TiV6Mo5 (Cmmm)

The starting structure is a calculated one from the Alexandria database (agm006130671).

Method
Our DFT code relaxed the cell in r2SCAN, with our DFT code's soft PAW datasets, plane waves to 500 eV, Gaussian smearing of 0.1 eV. That geometry also served for the hybrid HSE06 (our DFT code). A copy was also relaxed with PBEsol (our DFT code) and the machine-learned potential PET-OMat-S.

Computing times, on virtual CPUs of a shared AMD EPYC server
Method | k-points | One run
r2SCAN (our DFT code) | 8×8×5 | 93 s on 1 CPU
r2SCAN (VASP) | 8×8×5 | not given
PBEsol (our DFT code) | 8×8×5 | 54 s on 1 CPU
r2SCAN+SOC (our DFT code) | 8×8×5 | 84 s on 4 CPUs
HSE06 (our DFT code) | 8×8×5 | 2 min on 12 CPUs
HSEsol (our DFT code) | 8×8×5 | 2 min on 12 CPUs
PET-OMat-S | n/a | under 1 s on 1 CPU
One run is the wall time to compute the 12-atom cell from scratch, at fixed geometry with those k-points, plus any analysis of its bands, orbitals and charges, which differs between methods.

HSE06 tends to make a metal's bands too wide and its moments too large, so a GGA is often nearer to measurement. The density of states is a broadened average over interpolated bands, and can be 20% or more from the value at the Fermi level itself.

Structure
data_TiV6Mo5
_symmetry_space_group_name_H-M 'Cmmm'
_symmetry_Int_Tables_number 65
_cell_length_a 4.321
_cell_length_b 13.045
_cell_length_c 6.126
_cell_angle_alpha 90
_cell_angle_beta 90
_cell_angle_gamma 90
loop_
_atom_site_label
_atom_site_fract_x
_atom_site_fract_y
_atom_site_fract_z
Ti1 0 0 0
V1 0 0.5 0.2562
V2 0 0.1692 0.2524
Mo1 0 0 0.5
Mo2 0 0.3361 0
Mo3 0 0.3333 0.5

Stability
At 0 K, PBEsol finds no imaginary vibration at the zone centre.

Properties
Formation energy (eV/atom): r2SCAN gives −0.097, PBEsol gives −0.097, PET-OMat-S gives −0.091
Volume per atom (Å³): r2SCAN gives 14.39, PBEsol gives 14.06, PET-OMat-S gives 14.55
Bulk modulus (GPa): PBEsol gives 223, PET-OMat-S gives 199
Density of states within 0.4 eV of E_F (states/eV per atom): r2SCAN gives 1.07, HSE06 gives 0.86, PBEsol gives 1.09
Shear modulus (GPa): PBEsol gives 41, PET-OMat-S gives 34
Debye temperature from elasticity (K): PBEsol gives 313, PET-OMat-S gives 288

It has no band gap in r2SCAN, and the states at the Fermi level are mainly V d and Mo d. It has none in HSE06 or HSEsol either.